Tetragonal Sc4Ti2MgZnN2 from first principles

This crystal was modelled from Sc2TiZnN (P4/mmm) by replacing 50% of the Zn by Mg in an ordered pattern.

r2SCAN: meta-GGA DFT (our DFT code), gave the structure
HSE06: hybrid DFT (our DFT code), relaxed for itself
PBEsol: plane-wave DFT (our DFT code), relaxed for itself
PET-OMat-S: machine-learned potential, relaxed for itself

Computing times, on virtual CPUs of a shared Intel Xeon server
Method | k-points | One run
r2SCAN (our DFT code) | 7×7×7 | 67 s on 1 CPU
PBEsol (our DFT code) | 7×7×7 | 54 s on 1 CPU
TM (VASP) | 7×7×7 | not given
r2SCAN+D3(BJ) (our DFT code) | 7×7×7 | 42 s on 1 CPU
HSE06 (our DFT code) | 7×7×7 | 88 s on 8 CPUs
HISS (our DFT code) | 7×7×7 | 77 s on 8 CPUs
PET-OMat-S | n/a | under 1 s on 1 CPU
PBEsol+DMFT (w2dynamics) | 8×8×8 | not given
One run is the wall time to compute the 10-atom cell from scratch, at fixed geometry with those k-points, plus any analysis of its bands, orbitals and charges, which differs between methods. DMFT's k-points and times are for primitive cells, which can have fewer atoms, and one run covers its bands and all the iterations of its loop.

HSE06 tends to make a metal's bands too wide and its moments too large, so a GGA is often nearer to measurement. The density of states is a broadened average over interpolated bands, and can be 20% or more from the value at the Fermi level itself.

The crystal is tetragonal (I4/mmm). Its primitive cell in POSCAR format:
Sc4Ti2MgZnN2
1.0
4.4202 0 4.18
0 4.4202 4.18
-4.4202 0 4.18
N Sc Ti Mg Zn
2 4 2 1 1
Direct
0.25 0 0.25
0.75 0 0.75
0 0.5 0
0.5 0.5 0.5
0.5 0 0
0 0 0.5
0 0 0
0.5 0 0.5
0 0.5 0.5
0.5 0.5 0

At 0 K, r2SCAN finds no imaginary vibration at the zone centre.

Property | Method and value
Formation energy (eV/atom) | r2SCAN gives −0.941, HSE06 gives −0.887, PBEsol gives −0.905, PET-OMat-S gives −0.852
Volume per atom (Å³) | r2SCAN gives 16.33, HSE06 gives 16.26, PBEsol gives 15.97, PET-OMat-S gives 16.55
Bulk modulus (GPa) | HSE06 gives 122, PBEsol gives 120, PET-OMat-S gives 107
Density of states within 0.4 eV of E_F (states/eV per atom) | r2SCAN gives 0.58, HSE06 gives 0.40, PBEsol gives 0.70
Shear modulus (GPa) | HSE06 gives 96, PBEsol gives 89, PET-OMat-S gives 75
Debye temperature from elasticity (K) | HSE06 gives 633, PBEsol gives 609, PET-OMat-S gives 564

It has no band gap in r2SCAN, and the states at the Fermi level are mainly Ti d and Sc d. It has none in HSE06 or HISS either. Dynamical mean-field theory (PBEsol+DMFT in w2dynamics; U = 4.6 eV and J = 0.57 eV on Ti d; a static U of 6 eV on N p) describes the paramagnet at 600 K. Such results depend on U and J, and some true Mott insulators stay metals. The paramagnet is a Fermi liquid. It has a mass enhancement of 1.2 and no large unscreened d moment.